Relaxed structures: WMo2CrN4

One point defect at a time was put into WMo2CrN4: Cr vacancy; Mo vacancy (site 2 of 2). The perfect cell has 32 atoms. Its lattice was held, and the atoms relaxed.

WMo2CrN4 (P3m1), relaxed in PBE (Quantum ESPRESSO) (doubtful):
{"group": "P3m1", "cell": {"a": 2.818, "c": 11.225}, "sites": [["Cr", "1a", 0, 0, 0.2482], ["Mo", "1a", 0, 0, 0.008], ["Mo", "1a", 0, 0, 0.7515], ["N", "1b", "1/3", "2/3", 0.6263], ["N", "1b", "1/3", "2/3", 0.8744], ["N", "1c", "2/3", "1/3", 0.1364], ["N", "1c", "2/3", "1/3", 0.3629], ["W", "1a", 0, 0, 0.4921]]}

A neutral Cr vacancy in WMo2CrN4 (P3m1), 32-atom cell, relaxed in PBE (Quantum ESPRESSO) (doubtful):
{"group": "P3m1", "cell": {"a": 5.636, "c": 11.225}, "sites": [["Cr", "3d", 0.3299, 0.1649, 0.7521], ["Mo", "1b", "1/3", "2/3", 0.2482], ["Mo", "1b", "1/3", "2/3", 0.975], ["Mo", "3d", 0.3349, 0.1674, 0.2487], ["Mo", "3d", 0.337, 0.1685, 0.9915], ["N", "1a", 0, 0, 0.1259], ["N", "1a", 0, 0, 0.3757], ["N", "1c", "2/3", "1/3", 0.6421], ["N", "1c", "2/3", "1/3", 0.8598], ["N", "3d", 0.0006, 0.5003, 0.372], ["N", "3d", 0.1631, 0.3261, 0.6335], ["N", "3d", 0.1636, 0.3272, 0.8664], ["N", "3d", 0.5002, 0.0004, 0.1273], ["W", "1b", "1/3", "2/3", 0.5239], ["W", "3d", 0.3387, 0.1694, 0.5078]]}

A neutral Mo vacancy (site 2 of 2) in WMo2CrN4 (P3m1), 32-atom cell, relaxed in PBE (Quantum ESPRESSO) (doubtful):
{"group": "P3m1", "cell": {"a": 5.636, "c": 11.225}, "sites": [["Cr", "1a", 0, 0, 0.761], ["Cr", "3d", 0.5046, 0.0093, 0.7544], ["Mo", "1a", 0, 0, 0.2404], ["Mo", "3d", 0.0039, 0.5019, 0.2467], ["Mo", "3d", 0.5008, 0.0017, 0.9914], ["N", "1b", "1/3", "2/3", 0.6373], ["N", "1b", "1/3", "2/3", 0.8662], ["N", "1c", "2/3", "1/3", 0.1238], ["N", "1c", "2/3", "1/3", 0.3712], ["N", "3d", 0.1666, 0.3331, 0.3715], ["N", "3d", 0.1681, 0.3363, 0.1253], ["N", "3d", 0.3335, 0.1668, 0.8653], ["N", "3d", 0.3342, 0.1671, 0.6378], ["W", "1a", 0, 0, 0.5079], ["W", "3d", 0.0004, 0.5002, 0.5077]]}
